Relaxed structures: Mo2S3Se

In Mo2S3Se, one Mo atom in 8 (next to 4 S and 2 Se) was replaced by Fe, In or W. All runs used one cell of 24 atoms, in which the atoms and the lattice relaxed.

Mo2S3Se (P-1), relaxed in PBE+D3(BJ) (VASP):
{"group": "P-1", "cell": {"a": 3.18, "b": 5.502, "c": 12.646, "alpha": 77.93, "beta": 82.78, "gamma": 90.0}, "sites": [["Mo", "2i", 0.1276, 0.4632, 0.7447], ["Mo", "2i", 0.3722, 0.0318, 0.2557], ["S", "2i", 0.1903, 0.8589, 0.6192], ["S", "2i", 0.3087, 0.6391, 0.3828], ["S", "2i", 0.4356, 0.7624, 0.1288], ["Se", "2i", 0.0574, 0.7323, 0.8851]]}

Fe substituting for Mo (next to 4 S and 2 Se) in Mo2S3Se (P-1), 1 in 8, spin-polarized, relaxed in PBE+D3(BJ) (VASP):
24
Lattice="-1.0993 -3.1749 5.3936 1.099 -3.1747 -5.3936 12.4848 -1.5868 -0.1904" pbc="T T T"
Se 11.824 -4.789 -4.122
S 5.493 -4.759 -3.527
Mo 3.777 -3.174 -2.954
Mo 9.789 -4.771 -2.616
S 8.134 -3.174 -1.983
Se 1.717 -3.174 -1.486
S 11.136 -6.349 -1.426
S 11.097 -3.174 -1.399
S 4.919 -6.349 -0.835
S 4.913 -3.175 -0.84
Mo 3.227 -4.762 -0.231
Mo 3.226 -1.588 -0.232
Mo 9.243 -6.349 0.023
Fe 9.265 -3.174 0.015
S 7.646 -4.692 0.627
S 7.646 -1.657 0.628
S 1.339 -4.76 1.241
S 1.343 -1.589 1.241
Se 10.724 -4.734 1.272
S 4.395 -4.766 1.866
Mo 2.684 -3.176 2.44
Mo 8.689 -4.752 2.777
S 6.968 -3.174 3.332
Se 0.621 -3.176 3.906

In substituting for Mo (next to 4 S and 2 Se) in Mo2S3Se (P-1), 1 in 8, spin-polarized, relaxed in PBE+D3(BJ) (VASP):
24
Lattice="-1.1186 -3.2201 5.5364 1.1181 -3.2211 -5.537 12.4662 -1.6092 -0.242" pbc="T T T"
Se 11.915 -4.729 -4.199
S 5.491 -4.832 -3.641
Mo 3.797 -3.22 -3.04
Mo 9.799 -4.794 -2.746
S 8.038 -3.22 -2.276
S 11.166 -3.22 -1.586
S 11.097 -6.442 -1.54
Se 1.754 -3.22 -1.514
S 4.905 -6.443 -0.886
S 4.907 -3.219 -0.885
Mo 3.239 -4.831 -0.238
Mo 3.234 -1.61 -0.236
Mo 9.234 -6.441 -0.018
In 9.149 -3.218 0.005
S 7.483 -4.947 0.698
S 7.482 -1.491 0.7
Se 10.797 -4.931 1.332
S 1.366 -4.831 1.276
S 1.361 -1.609 1.281
S 4.375 -4.83 1.895
Mo 2.676 -3.221 2.497
Mo 8.681 -4.866 2.789
S 7.006 -3.22 3.394
Se 0.634 -3.22 4.024

W substituting for Mo (next to 4 S and 2 Se) in Mo2S3Se (P-1), 1 in 8, relaxed in PBE+D3(BJ) (VASP):
24
Lattice="-1.0915 -3.1816 5.3941 1.091 -3.1816 -5.3941 12.5495 -1.5898 -0.1586" pbc="T T T"
Se 11.907 -4.769 -4.09
S 5.5 -4.773 -3.508
Mo 3.79 -3.181 -2.935
Mo 9.851 -4.776 -2.615
S 8.137 -3.181 -2.045
Se 1.736 -3.181 -1.461
S 11.194 -6.362 -1.421
S 11.192 -3.181 -1.42
S 4.931 -6.363 -0.822
S 4.931 -3.181 -0.822
Mo 3.243 -4.772 -0.211
Mo 3.243 -1.591 -0.211
Mo 9.308 -6.362 0.048
W 9.302 -3.181 0.052
S 7.615 -4.772 0.662
S 7.615 -1.59 0.662
S 1.359 -4.772 1.262
Se 10.816 -4.774 1.305
S 1.359 -1.59 1.262
S 4.409 -4.772 1.886
Mo 2.698 -3.181 2.459
Mo 8.76 -4.767 2.779
S 7.047 -3.181 3.349
Se 0.644 -3.181 3.933
